Magnetic moments of Na2TiMn3O8 (Cc)

The starting structure is that of Li2SnV3O8 (Cc), with V replaced by Mn, Li replaced by Na, and Sn replaced by Ti.

VASP relaxed the atoms and the lattice in PBE+U, with PBE PAW potentials (O, Na_pv, Ti_pv, Mn_pv), a 520 eV cutoff, Gaussian smearing of 0.05 eV, U = 3.9 eV on Mn d and 4×4×2 k-points along the computed cell's own vectors. r2SCAN was run once at that geometry, with no U, from the same starting spins. The spins are collinear and spin–orbit coupling is left out, so no moment has an orbital part. An atom's moment is the part within a sphere round it, so the atoms' moments needn't add up to the cell's. In a test, such moments on V to Ni lay typically 0.2 to 0.4 μB from measured ordered moments. In a test, a search of spin orders like the one below ended with antiparallel spins for three in four known antiferromagnets, and with parallel ones for seven in eight ferromagnets.

Computing times, on virtual CPUs of a shared server
Method | k-points | Work | Runs | Total CPU time
PBE+U (VASP) | 4×4×2 | 1 cell of 28 atoms, relaxed | 5 | 3.9 h
r2SCAN (VASP) | 4×4×2 | 1 cell of 28 atoms, fixed geometry | 1 | 83 min
A total includes any relaxation, mostly from another method's geometry, and further runs for band edges, spin states, other properties or references, whose cells and meshes can differ.

The PBE+U formation energy is against the pure elements, each relaxed by the same method but with no U on Mn. It includes the fitted corrections of Wang et al. (2021) that the Materials Project uses: −0.687 eV for each O and −1.668 eV for each Mn. In a test on known compounds, such values lay typically 0.05 eV per atom from measured enthalpies, and over 0.18 in one case of ten. It doesn't show whether the crystal is stable against other compounds.

Net spin moment of the 28-atom cell: PBE+U gives 22.00 μB, r2SCAN gives 22.00 μB
Formation energy: PBE+U gives −2.224 eV/atom
Volume: PBE+U gives 11.63 Å³ per atom

In PBE+U the state given has parallel spins, and a gap at the computed k-points. Its spins started with sizes of 0.6 μB on Ti and 5 μB on Mn. The crystal was first relaxed from a start with parallel spins, and two other patterns of signs were then tried at that geometry. The first state is the one given. The nearest other had antiparallel spins that don't cancel, with a net moment of 6.00 μB for this cell, and lay within 1 meV per atom of Mn of it, above or below. So small a difference leaves the true order open. The relaxation kept the symmetry of the atoms and their starting spins. Any distortions of under 0.02 Å were then averaged out.

The crystal is monoclinic (Cc). Its 28-atom cell in POSCAR format:
Na2TiMn3O8
1.0
3.1202 -5.1604 -0.189
3.1202 5.1604 -0.189
-0.6452 0 10.1509
O Na Ti Mn
16 4 2 6
Direct
0.3065 0.22 0.5926
0.5349 0.4589 0.3415
0.657 0.2791 0.1212
0.0508 0.9916 0.2877
0.9916 0.0508 0.7877
0.7867 0.6946 0.5944
0.536 0.065 0.3671
0.985 0.4475 0.3078
0.25 0.8144 0.1164
0.8144 0.25 0.6164
0.065 0.536 0.8671
0.4475 0.985 0.8078
0.2791 0.657 0.6212
0.22 0.3065 0.0926
0.4589 0.5349 0.8415
0.6946 0.7867 0.0944
0.6735 0.345 0.9056
0.0401 0.9176 0.9704
0.9176 0.0401 0.4704
0.345 0.6735 0.4056
0.6023 0.3362 0.5129
0.3362 0.6023 0.0129
0.3769 0.15 0.2261
0.863 0.1415 0.1963
0.1415 0.863 0.6963
0.6254 0.8502 0.714
0.8502 0.6254 0.214
0.15 0.3769 0.7261

Spin moments in μB, in the same order of atoms:
PBE+U: 0.01 −0.04 −0.11 −0.06 −0.06 −0.04 −0.06 −0.11 −0.01 −0.01 −0.06 −0.11 −0.11 0.01 −0.04 −0.04 0.00 0.00 0.00 0.00 0.08 0.08 3.22 3.91 3.91 3.93 3.93 3.22
r2SCAN: 0.05 0.02 −0.04 0.00 0.00 0.00 0.01 −0.03 0.03 0.03 0.01 −0.03 −0.04 0.05 0.02 0.00 0.00 0.00 0.00 0.00 0.09 0.09 2.98 3.77 3.77 3.78 3.78 2.98